Relaxed structures: Ba2SrTi3O9

Biaxial strain was applied to Ba2SrTi3O9 in the (001) plane. Positive strain is tensile. Indices refer to the conventional cell of the ordered crystal (Pm). On the tetragonal axes of the simpler crystal in which Ti and Sr aren't told apart, (001) is of the type {001}. The atoms and the rest of the lattice relaxed, so that the only stress is the imposed one.

Ba2SrTi3O9 (Pm), -1.6% biaxial strain in the (001) plane, relaxed in PBE (VASP):
{"group": "Pm", "cell": {"a": 4.0, "b": 3.903, "c": 12.588, "beta": 90.41}, "sites": [["Ba", "1a", 0.0005, 0, 0.9919], ["Ba", "1a", 0.002, 0, 0.3319], ["O", "1a", 0.484, 0, 0.8333], ["O", "1a", 0.4861, 0, 0.1736], ["O", "1a", 0.4876, 0, 0.5149], ["O", "1b", 0.4898, 0.5, 0.6727], ["O", "1b", 0.4947, 0.5, 0.0102], ["O", "1b", 0.4955, 0.5, 0.3509], ["O", "1b", 0.9843, 0.5, 0.8296], ["O", "1b", 0.9848, 0.5, 0.171], ["O", "1b", 0.9866, 0.5, 0.5135], ["Sr", "1a", 0.0075, 0, 0.658], ["Ti", "1b", 0.5108, 0.5, 0.8159], ["Ti", "1b", 0.5118, 0.5, 0.1555], ["Ti", "1b", 0.5137, 0.5, 0.4973]]}

Ba2SrTi3O9 (Pm), -0.8% biaxial strain in the (001) plane, relaxed in PBE (VASP):
{"group": "Pm", "cell": {"a": 4.032, "b": 3.935, "c": 12.386, "beta": 90.45}, "sites": [["Ba", "1a", 0.0022, 0, 0.9937], ["Ba", "1a", 0.0042, 0, 0.3331], ["O", "1a", 0.482, 0, 0.8326], ["O", "1a", 0.4851, 0, 0.1725], ["O", "1a", 0.4866, 0, 0.5134], ["O", "1b", 0.4853, 0.5, 0.672], ["O", "1b", 0.4931, 0.5, 0.0084], ["O", "1b", 0.4943, 0.5, 0.348], ["O", "1b", 0.98, 0.5, 0.8294], ["O", "1b", 0.981, 0.5, 0.1706], ["O", "1b", 0.9828, 0.5, 0.5126], ["Sr", "1a", 0.0128, 0, 0.6602], ["Ti", "1b", 0.5151, 0.5, 0.8184], ["Ti", "1b", 0.5164, 0.5, 0.1573], ["Ti", "1b", 0.5189, 0.5, 0.498]]}

Ba2SrTi3O9 (Pm), +0.8% biaxial strain in the (001) plane, relaxed in PBE (VASP):
{"group": "Pm", "cell": {"a": 4.097, "b": 3.999, "c": 12.067, "beta": 90.41}, "sites": [["Ba", "1a", 0.0058, 0, 0.9962], ["Ba", "1a", 0.0081, 0, 0.3349], ["O", "1a", 0.4818, 0, 0.8314], ["O", "1a", 0.4858, 0, 0.1709], ["O", "1a", 0.4869, 0, 0.511], ["O", "1b", 0.4745, 0.5, 0.6707], ["O", "1b", 0.4887, 0.5, 0.0051], ["O", "1b", 0.4902, 0.5, 0.3432], ["O", "1b", 0.9724, 0.5, 0.8286], ["O", "1b", 0.9739, 0.5, 0.1697], ["O", "1b", 0.9755, 0.5, 0.5111], ["Sr", "1a", 0.0242, 0, 0.6636], ["Ti", "1b", 0.5222, 0.5, 0.8229], ["Ti", "1b", 0.5235, 0.5, 0.1609], ["Ti", "1b", 0.5262, 0.5, 0.4999]]}

Ba2SrTi3O9 (Pm), +1.6% biaxial strain in the (001) plane, relaxed in PBE (VASP):
{"group": "Pm", "cell": {"a": 4.13, "b": 4.03, "c": 11.931, "beta": 90.32}, "sites": [["Ba", "1a", 0.0081, 0, 0.9973], ["Ba", "1a", 0.0099, 0, 0.3357], ["O", "1a", 0.4832, 0, 0.8307], ["O", "1a", 0.4868, 0, 0.17], ["O", "1a", 0.4873, 0, 0.5097], ["O", "1b", 0.4686, 0.5, 0.6698], ["O", "1b", 0.4861, 0.5, 0.0032], ["O", "1b", 0.4873, 0.5, 0.3407], ["O", "1b", 0.969, 0.5, 0.8281], ["O", "1b", 0.9704, 0.5, 0.1691], ["O", "1b", 0.9715, 0.5, 0.5103], ["Sr", "1a", 0.0305, 0, 0.6652], ["Ti", "1b", 0.5257, 0.5, 0.8255], ["Ti", "1b", 0.5266, 0.5, 0.1633], ["Ti", "1b", 0.5288, 0.5, 0.5016]]}

Ba2SrTi3O9 (Pm), +1.6% biaxial strain in the (001) plane, other dimensions held, relaxed in PBE (VASP):
{"group": "Pm", "cell": {"a": 4.13, "b": 4.03, "c": 12.214, "beta": 90.45}, "sites": [["Ba", "1a", 0.007, 0, 0.9952], ["Ba", "1a", 0.0101, 0, 0.3341], ["O", "1a", 0.4796, 0, 0.8318], ["O", "1a", 0.4847, 0, 0.1713], ["O", "1a", 0.4867, 0, 0.5118], ["O", "1b", 0.4731, 0.5, 0.6715], ["O", "1b", 0.4885, 0.5, 0.0069], ["O", "1b", 0.4905, 0.5, 0.3457], ["O", "1b", 0.9682, 0.5, 0.8289], ["O", "1b", 0.9704, 0.5, 0.17], ["O", "1b", 0.973, 0.5, 0.5118], ["Sr", "1a", 0.0297, 0, 0.6619], ["Ti", "1b", 0.5236, 0.5, 0.8208], ["Ti", "1b", 0.5255, 0.5, 0.1592], ["Ti", "1b", 0.529, 0.5, 0.4991]]}
